Relaxed structures from a DFT study of interstitial Au in AlAs (F-43m)

They can include metastable forms and reference structures, such as a clean host or a free molecule. Learned potentials proposed many of the starting structures, and made any amorphous part.

A periodic cell (Al27As27Au, net moment 1 μB), relaxed in r2SCAN:
55
Lattice="-8.5181 0 8.5181 0 8.5181 8.5181 -8.5181 8.5181 0" pbc="T T T"
Al -2.908 5.658 2.782
As -4.353 4.217 4.143
As -7.118 7.13 4.217
As -9.95 9.97 4.217
Al -2.909 2.849 5.589
Al -5.714 5.656 5.589
Al -8.54 8.54 5.624
Al -8.542 2.864 5.677
Al -11.349 5.717 5.67
As -4.258 7.058 6.991
As -7.101 9.987 6.954
As -10.02 12.817 6.992
As -7.11 4.285 7.065
As -9.93 7.143 7.087
As -12.801 9.967 7.061
Al -5.591 8.472 8.42
Al -8.602 11.479 8.42
Al -11.338 2.863 8.477
Al -5.692 2.868 8.488
Al -8.528 5.686 8.484
Al -2.86 5.697 8.477
Al -11.398 8.538 8.476
Au -7.325 9.739 9.68
As -9.948 4.287 9.905
As -7.084 7.019 9.93
As -12.803 7.13 9.898
As -4.187 9.935 9.871
As -15.635 9.965 9.897
As -10.064 9.985 9.913
As -12.786 12.808 9.907
As -7.145 12.889 9.874
As -9.962 15.634 9.889
Al -5.789 11.283 11.227
Al -8.525 2.869 11.32
Al -14.216 8.549 11.319
Al -2.826 8.533 11.324
Al -8.545 14.245 11.325
Al -8.596 8.484 11.419
Al -11.391 11.416 11.361
Al -14.164 14.201 11.37
As -12.793 9.968 12.742
As -15.625 12.808 12.748
As -10.021 7.061 12.75
As -7.145 9.937 12.83
As -9.942 12.818 12.763
As -12.767 15.654 12.764
Al -14.171 11.419 14.147
Al -8.538 5.699 14.151
Al -11.38 8.537 14.15
Al -5.693 8.529 14.186
As -9.959 9.948 15.575
As -12.772 12.818 15.599
As -15.648 15.635 15.572
Al -8.537 8.537 16.998
Al -14.214 14.246 16.991

A periodic cell (Al27As27Au, charge +2, net moment 1 μB), relaxed in HSE06:
55
Lattice="-8.5181 0 8.5181 0 8.5181 8.5181 -8.5181 8.5181 0" pbc="T T T"
Al -2.713 2.696 0.034
Al -5.678 5.687 0.05
Al -0.034 2.704 2.71
Al -5.67 2.836 2.839
Al -2.855 5.659 2.842
Al -5.683 8.487 2.849
As -4.268 4.249 4.252
As -7.104 7.071 4.259
As -9.947 9.909 4.253
Al -5.7 0.056 5.674
Al -2.854 2.837 5.655
Al -5.688 5.657 5.673
Al -0.066 5.692 5.662
Al -11.217 5.77 5.689
Al -8.519 8.494 5.653
Al -2.868 8.489 5.668
Al -5.752 11.187 5.721
As -7.109 4.25 7.089
As -4.278 7.075 7.087
As -12.785 9.952 7.09
As -9.963 12.763 7.08
As -9.927 7.152 7.171
As -7.185 9.89 7.167
Al -5.692 2.838 8.496
Al -8.524 5.647 8.505
Al -2.867 5.655 8.49
Al -5.671 8.496 8.504
Al -11.397 8.562 8.546
Al -8.565 11.389 8.542
As -9.946 4.242 9.937
As -7.194 7.159 9.896
As -15.585 9.863 9.884
As -4.267 9.907 9.935
As -12.818 12.78 9.926
As -7.099 12.757 9.944
As -9.896 15.54 9.879
As -12.771 7.097 9.954
As -9.986 9.978 9.961
Al -5.738 5.757 11.201
Al -2.721 8.519 11.227
Al -8.57 8.56 11.371
Al -11.41 11.39 11.382
Al -8.507 14.172 11.364
As -15.805 12.717 12.702
As -12.762 15.769 12.706
As -9.972 7.102 12.755
As -12.801 9.912 12.782
As -7.114 9.953 12.759
As -9.944 12.772 12.791
Au -13.587 13.543 13.602
Al -8.514 11.356 14.191
As -9.897 9.863 15.568
As -15.58 15.559 15.566
As -12.73 12.684 15.807
Al -16.999 16.969 16.984

A periodic cell (Al27As27Au, charge +1), relaxed in HSE06:
55
Lattice="-8.5181 0 8.5181 0 8.5181 8.5181 -8.5181 8.5181 0" pbc="T T T"
Al -2.721 2.704 0.044
Al -5.661 5.673 0.049
Al -0.028 2.707 2.734
Al -11.25 8.51 2.742
Al -5.664 2.837 2.847
Al -2.843 5.664 2.849
Al -8.5 5.661 2.861
Al -5.671 8.499 2.86
As -4.258 4.258 4.263
As -7.093 7.091 4.27
As -9.94 9.919 4.255
Al -5.684 0.043 5.682
Al -8.507 2.849 5.68
Al -2.841 2.837 5.668
Al -5.677 5.668 5.683
Al -0.045 5.681 5.667
Al -8.507 8.515 5.668
Al -2.855 8.501 5.678
Al -5.743 11.218 5.748
Al -11.213 5.754 5.769
As -7.101 4.266 7.104
As -4.267 7.093 7.098
As -12.776 9.957 7.099
As -9.952 12.777 7.091
As -9.897 7.186 7.179
As -7.167 9.92 7.169
Al -5.675 2.848 8.508
Al -8.523 5.662 8.521
Al -2.856 5.663 8.504
Al -5.663 8.521 8.512
Al -11.385 8.563 8.563
Al -8.556 11.396 8.558
As -9.934 4.247 9.946
As -7.183 7.191 9.89
As -15.575 9.881 9.892
As -12.81 12.806 9.937
As -9.886 15.559 9.892
As -12.769 7.103 9.962
As -4.248 9.918 9.951
As -9.982 9.996 9.979
As -7.089 12.775 9.956
Al -5.771 5.761 11.21
Al -8.563 8.565 11.383
Al -11.405 11.408 11.403
As -15.793 12.758 12.664
As -12.745 15.765 12.72
As -9.959 7.108 12.772
As -12.798 9.933 12.802
As -7.102 9.959 12.777
As -9.937 12.802 12.81
Au -13.535 13.504 13.547
As -9.886 9.881 15.583
As -15.569 15.563 15.577
As -12.665 12.736 15.802
Al -16.987 16.974 16.994

A periodic cell (Al27As27Au, charge -1), relaxed in HSE06:
55
Lattice="-8.5181 0 8.5181 0 8.5181 8.5181 -8.5181 8.5181 0" pbc="T T T"
Al -2.836 2.834 0.018
Al -5.685 5.685 0.036
Al -8.514 8.513 0.002
Al -2.833 0.023 2.836
Al -0.017 2.836 2.839
Al -8.479 5.685 2.832
Al -5.681 8.489 2.836
As -4.259 4.259 4.261
As -7.101 7.108 4.267
As -9.935 9.94 4.254
Al -5.679 0.023 5.682
Al -8.499 2.84 5.679
Al -11.348 5.681 5.686
Al -5.679 5.681 5.682
Al -0.031 5.684 5.688
Al -8.532 8.513 5.682
Al -2.834 8.492 5.686
Al -11.358 11.348 5.68
Al -5.714 11.315 5.722
As -7.101 4.262 7.104
As -9.935 7.101 7.105
As -4.266 7.109 7.104
As -12.783 9.939 7.103
As -7.135 9.905 7.133
As -9.938 12.774 7.095
Al -5.676 2.839 8.502
Al -8.518 5.674 8.52
Al -2.828 5.686 8.483
Al -11.353 8.52 8.511
Al -5.681 8.512 8.533
Al -8.525 11.35 8.524
As -12.759 12.785 9.823
As -9.935 4.26 9.935
As -12.767 7.108 9.934
As -7.105 7.099 9.94
As -15.61 9.942 9.942
As -9.919 9.918 9.922
As -4.254 9.937 9.934
As -7.095 12.771 9.939
As -9.935 15.615 9.94
Al -5.682 5.685 11.347
Al -11.338 11.342 11.34
Al -11.355 5.68 11.358
Al -8.511 8.518 11.359
Al -5.677 11.348 11.359
As -9.934 7.108 12.774
As -12.779 9.83 12.781
As -7.101 9.938 12.784
Au -12.8 12.739 12.797
As -15.728 12.776 12.795
As -9.824 12.785 12.762
As -12.772 15.731 12.777
As -9.936 9.942 15.613
As -15.612 15.616 15.615
As -12.792 12.778 15.733

A periodic cell (Al27As27Au, net moment 1 μB), relaxed in HSE06:
55
Lattice="-8.5181 0 8.5181 0 8.5181 8.5181 -8.5181 8.5181 0" pbc="T T T"
Al -2.789 2.786 0.013
Al -5.678 5.679 0.031
Al -2.797 0.005 2.802
Al -5.668 2.83 2.842
Al -0.008 2.788 2.794
Al -8.481 5.681 2.837
Al -2.839 5.671 2.843
Al -5.68 8.485 2.841
As -9.931 9.933 4.248
As -4.261 4.26 4.263
As -7.105 7.108 4.276
Al -5.676 0.024 5.678
Al -8.498 2.836 5.683
Al -2.84 2.831 5.671
Al -11.234 5.74 5.747
Al -5.681 5.681 5.685
Al -0.028 5.679 5.681
Al -8.53 8.519 5.685
Al -2.839 8.489 5.683
Al -5.758 11.218 5.764
As -7.106 4.269 7.106
As -4.272 7.111 7.108
As -12.778 9.946 7.1
As -9.943 12.77 7.093
As -9.921 7.171 7.179
As -7.186 9.909 7.188
Al -5.682 2.837 8.499
Al -8.522 5.673 8.526
Al -2.833 5.682 8.485
Al -5.682 8.518 8.533
Al -11.366 8.582 8.578
Al -8.582 11.368 8.584
As -9.934 4.252 9.936
As -12.766 7.1 9.941
As -7.177 7.171 9.926
As -15.601 9.909 9.917
As -4.246 9.931 9.934
As -12.801 12.815 9.86
As -7.09 12.768 9.945
As -9.916 15.601 9.92
As -10.03 10.036 10.031
Al -5.742 5.739 11.236
Al -8.577 8.583 11.369
Al -11.485 11.484 11.486
As -9.94 7.102 12.772
As -12.816 9.868 12.816
As -7.099 9.946 12.78
As -15.733 12.762 12.753
As -9.86 12.817 12.804
As -12.76 15.721 12.758
Au -13.119 13.083 13.125
As -9.912 9.908 15.606
As -15.581 15.584 15.583
As -12.751 12.758 15.739
Al -17.002 16.993 17.009

A periodic cell (Al27As27Au, charge +3), relaxed in HSE06:
55
Lattice="-8.5181 0 8.5181 0 8.5181 8.5181 -8.5181 8.5181 0" pbc="T T T"
Al -2.707 2.702 0.031
Al -5.68 5.704 0.05
Al -2.707 0.012 2.695
Al -0.032 2.712 2.703
Al -5.667 2.842 2.842
Al -8.502 5.658 2.845
Al -2.855 5.665 2.843
Al -5.683 8.488 2.849
As -4.268 4.25 4.252
As -7.103 7.063 4.261
As -9.949 9.906 4.259
Al -8.52 8.491 5.648
Al -5.702 0.068 5.678
Al -8.512 2.839 5.678
Al -2.856 2.845 5.653
Al -5.687 5.659 5.674
Al -0.067 5.707 5.663
Al -11.211 5.789 5.652
Al -2.868 8.491 5.667
Al -5.75 11.172 5.716
As -7.11 4.247 7.09
As -4.278 7.069 7.086
As -12.786 9.955 7.092
As -9.962 12.758 7.077
As -9.938 7.139 7.174
As -7.193 9.874 7.175
Al -5.697 2.841 8.496
Al -8.521 5.65 8.503
Al -2.866 5.659 8.486
Al -5.668 8.493 8.506
Al -11.397 8.571 8.543
Al -8.56 11.398 8.537
As -9.949 4.241 9.938
As -7.196 7.149 9.908
As -15.585 9.856 9.887
As -4.272 9.904 9.937
As -12.816 12.769 9.925
As -7.095 12.752 9.944
As -9.897 15.529 9.88
As -12.767 7.096 9.954
As -9.983 9.976 9.957
Al -5.707 5.772 11.197
Al -8.568 8.571 11.371
Al -11.406 11.39 11.379
As -15.809 12.696 12.731
As -12.763 15.773 12.71
As -9.971 7.102 12.751
As -12.797 9.903 12.777
As -7.115 9.954 12.761
As -9.942 12.761 12.79
Au -13.599 13.549 13.616
As -9.901 9.857 15.567
As -15.585 15.564 15.57
As -12.765 12.657 15.813
Al -17.004 16.976 16.987

A periodic cell (Al27As27Au, charge +2, net moment 1 μB), relaxed in DD-RSH-CAM:
55
Lattice="-8.5181 0 8.5181 0 8.5181 8.5181 -8.5181 8.5181 0" pbc="T T T"
Al -2.714 2.697 0.035
Al -5.673 5.682 0.046
Al -0.037 2.704 2.711
Al -5.67 2.835 2.838
Al -2.855 5.659 2.841
Al -5.682 8.489 2.85
As -4.268 4.249 4.252
As -7.104 7.071 4.258
As -9.947 9.908 4.253
Al -5.697 0.052 5.671
Al -2.853 2.836 5.655
Al -5.687 5.658 5.672
Al -0.062 5.687 5.657
Al -11.219 5.773 5.697
Al -8.519 8.495 5.653
Al -2.869 8.492 5.668
Al -5.757 11.191 5.728
As -7.108 4.249 7.089
As -4.277 7.074 7.087
As -12.786 9.952 7.089
As -9.962 12.764 7.08
As -9.924 7.155 7.174
As -7.187 9.887 7.168
Al -5.692 2.838 8.498
Al -8.525 5.646 8.505
Al -2.867 5.654 8.492
Al -5.671 8.497 8.503
Al -11.398 8.562 8.547
Al -8.564 11.39 8.541
As -9.946 4.241 9.937
As -7.197 7.162 9.893
As -15.586 9.862 9.884
As -4.267 9.907 9.935
As -12.82 12.782 9.93
As -7.099 12.758 9.944
As -9.896 15.541 9.879
As -12.773 7.096 9.953
As -9.986 9.977 9.961
Al -5.745 5.762 11.202
Al -2.722 8.521 11.228
Al -8.57 8.56 11.372
Al -11.409 11.389 11.382
Al -8.509 14.171 11.365
As -15.803 12.713 12.695
As -12.757 15.768 12.701
As -9.972 7.101 12.757
As -12.804 9.918 12.785
As -7.114 9.953 12.761
As -9.949 12.775 12.794
Au -13.585 13.542 13.6
Al -8.516 11.356 14.191
As -9.897 9.863 15.569
As -15.577 15.555 15.564
As -12.723 12.68 15.804
Al -16.997 16.967 16.982

A periodic cell (Al27As27Au, charge +1), relaxed in DD-RSH-CAM:
55
Lattice="-8.5181 0 8.5181 0 8.5181 8.5181 -8.5181 8.5181 0" pbc="T T T"
Al -2.721 2.704 0.046
Al -5.658 5.67 0.047
Al -0.03 2.707 2.734
Al -11.25 8.512 2.741
Al -5.664 2.837 2.847
Al -2.843 5.664 2.849
Al -8.502 5.66 2.861
Al -5.671 8.5 2.86
As -4.258 4.258 4.263
As -7.092 7.09 4.269
As -9.94 9.92 4.255
Al -5.681 0.041 5.679
Al -8.509 2.849 5.68
Al -2.841 2.836 5.668
Al -5.677 5.668 5.683
Al -0.043 5.678 5.664
Al -8.507 8.515 5.667
Al -2.856 8.503 5.678
Al -11.213 5.758 5.774
Al -5.747 11.217 5.752
As -7.1 4.266 7.103
As -4.266 7.093 7.098
As -12.776 9.957 7.099
As -9.952 12.778 7.092
As -9.894 7.19 7.183
As -7.17 9.917 7.172
Al -5.675 2.848 8.51
Al -8.522 5.661 8.521
Al -2.856 5.662 8.506
Al -5.663 8.52 8.511
Al -11.386 8.563 8.564
Al -8.556 11.396 8.558
As -9.935 4.248 9.946
As -7.187 7.194 9.887
As -15.576 9.881 9.891
As -12.812 12.808 9.941
As -9.886 15.56 9.892
As -12.77 7.103 9.962
As -4.249 9.919 9.95
As -9.981 9.995 9.978
As -7.089 12.776 9.956
Al -5.776 5.765 11.21
Al -8.563 8.566 11.384
Al -11.403 11.406 11.402
As -15.791 12.754 12.662
As -12.742 15.765 12.717
As -9.959 7.108 12.773
As -12.799 9.937 12.804
As -7.102 9.959 12.777
As -9.941 12.804 12.812
Au -13.531 13.501 13.544
As -9.885 9.881 15.584
As -15.567 15.56 15.574
As -12.663 12.732 15.8
Al -16.985 16.972 16.992

A periodic cell (Al27As27Au, charge -1), relaxed in DD-RSH-CAM:
55
Lattice="-8.5181 0 8.5181 0 8.5181 8.5181 -8.5181 8.5181 0" pbc="T T T"
Al -2.836 2.834 0.016
Al -5.685 5.685 0.035
Al -8.514 8.512 0.002
Al -2.834 0.022 2.836
Al -0.015 2.836 2.84
Al -8.479 5.684 2.832
Al -5.68 8.49 2.837
As -4.259 4.259 4.261
As -7.101 7.109 4.268
As -9.935 9.94 4.253
Al -5.678 0.021 5.682
Al -8.501 2.841 5.679
Al -11.345 5.683 5.69
Al -5.679 5.681 5.682
Al -0.03 5.684 5.687
Al -8.533 8.514 5.681
Al -2.834 8.493 5.686
Al -11.358 11.347 5.68
Al -5.716 11.311 5.724
As -7.1 4.262 7.103
As -9.933 7.104 7.107
As -4.266 7.11 7.104
As -12.784 9.939 7.104
As -7.137 9.903 7.136
As -9.939 12.775 7.095
Al -5.676 2.84 8.504
Al -8.518 5.672 8.52
Al -2.828 5.686 8.484
Al -11.354 8.52 8.511
Al -5.68 8.513 8.533
Al -8.525 11.351 8.524
As -12.759 12.785 9.828
As -9.935 4.26 9.936
As -12.767 7.108 9.934
As -7.107 7.101 9.938
As -15.61 9.942 9.942
As -9.916 9.916 9.919
As -4.252 9.938 9.933
As -7.095 12.772 9.94
As -9.936 15.615 9.941
Al -5.686 5.688 11.344
Al -11.335 11.337 11.337
Al -11.355 5.68 11.359
Al -8.51 8.519 11.36
Al -5.676 11.347 11.36
As -9.934 7.108 12.774
As -12.779 9.836 12.781
As -7.101 9.939 12.786
Au -12.799 12.74 12.797
As -15.723 12.776 12.796
As -9.83 12.785 12.761
As -12.772 15.726 12.777
As -9.937 9.942 15.613
As -15.612 15.615 15.614
As -12.793 12.779 15.727

A periodic cell (Al27As27Au, net moment 1 μB), relaxed in DD-RSH-CAM:
55
Lattice="-8.5181 0 8.5181 0 8.5181 8.5181 -8.5181 8.5181 0" pbc="T T T"
Al -2.789 2.787 0.013
Al -5.677 5.678 0.031
Al -2.798 0.005 2.802
Al -5.668 2.829 2.843
Al -0.009 2.789 2.795
Al -8.482 5.68 2.837
Al -2.839 5.671 2.843
Al -5.679 8.486 2.842
As -9.931 9.933 4.248
As -4.261 4.26 4.263
As -7.105 7.108 4.275
Al -5.675 0.024 5.677
Al -8.501 2.837 5.683
Al -2.84 2.83 5.671
Al -5.681 5.681 5.685
Al -0.028 5.678 5.68
Al -8.529 8.519 5.685
Al -2.84 8.491 5.683
Al -11.235 5.744 5.751
Al -5.762 11.219 5.768
As -7.106 4.269 7.106
As -4.272 7.111 7.108
As -12.78 9.947 7.1
As -9.944 12.771 7.093
As -9.919 7.173 7.181
As -7.189 9.907 7.191
Al -5.682 2.837 8.501
Al -8.522 5.672 8.526
Al -2.834 5.682 8.487
Al -5.682 8.518 8.533
Al -11.367 8.581 8.576
Al -8.581 11.369 8.582
As -9.934 4.252 9.936
As -12.767 7.101 9.941
As -7.179 7.174 9.924
As -15.602 9.909 9.918
As -4.246 9.931 9.933
As -12.802 12.816 9.866
As -7.09 12.769 9.946
As -9.916 15.601 9.92
As -10.025 10.031 10.025
Al -5.747 5.743 11.236
Al -8.576 8.582 11.371
Al -11.476 11.474 11.478
As -9.94 7.103 12.772
As -12.817 9.875 12.817
As -7.099 9.947 12.781
As -15.731 12.761 12.753
As -9.867 12.818 12.804
As -12.76 15.719 12.758
Au -13.111 13.076 13.117
As -9.912 9.908 15.606
As -15.58 15.583 15.582
As -12.75 12.758 15.737
Al -17.002 16.992 17.008

A periodic cell (Al27As27Au, charge +3), relaxed in DD-RSH-CAM:
55
Lattice="-8.5181 0 8.5181 0 8.5181 8.5181 -8.5181 8.5181 0" pbc="T T T"
Al -2.708 2.703 0.033
Al -5.675 5.698 0.045
Al -2.708 0.014 2.696
Al -0.034 2.712 2.704
Al -5.667 2.842 2.841
Al -8.504 5.658 2.845
Al -2.855 5.666 2.842
Al -5.681 8.49 2.849
As -4.268 4.249 4.252
As -7.103 7.063 4.26
As -9.949 9.905 4.259
Al -8.52 8.492 5.648
Al -5.699 0.065 5.675
Al -8.515 2.84 5.677
Al -2.855 2.844 5.653
Al -5.687 5.659 5.674
Al -0.062 5.702 5.658
Al -11.213 5.792 5.66
Al -2.869 8.493 5.666
Al -5.755 11.177 5.723
As -7.11 4.246 7.09
As -4.278 7.069 7.086
As -12.787 9.955 7.092
As -9.961 12.759 7.077
As -9.935 7.142 7.177
As -7.195 9.872 7.176
Al -5.696 2.842 8.498
Al -8.522 5.649 8.504
Al -2.866 5.658 8.488
Al -5.667 8.495 8.505
Al -11.398 8.572 8.544
Al -8.559 11.399 8.537
As -9.949 4.241 9.939
As -7.199 7.152 9.904
As -15.586 9.855 9.887
As -4.272 9.903 9.937
As -12.818 12.771 9.929
As -7.095 12.753 9.944
As -9.898 15.53 9.88
As -12.769 7.095 9.954
As -9.982 9.976 9.956
Al -5.714 5.776 11.198
Al -8.568 8.571 11.372
Al -11.406 11.39 11.379
As -15.807 12.691 12.723
As -12.759 15.772 12.705
As -9.971 7.101 12.753
As -12.801 9.908 12.781
As -7.114 9.954 12.762
As -9.947 12.764 12.793
Au -13.597 13.548 13.613
As -9.901 9.857 15.567
As -15.583 15.561 15.568
As -12.757 12.653 15.811
Al -17.002 16.974 16.985
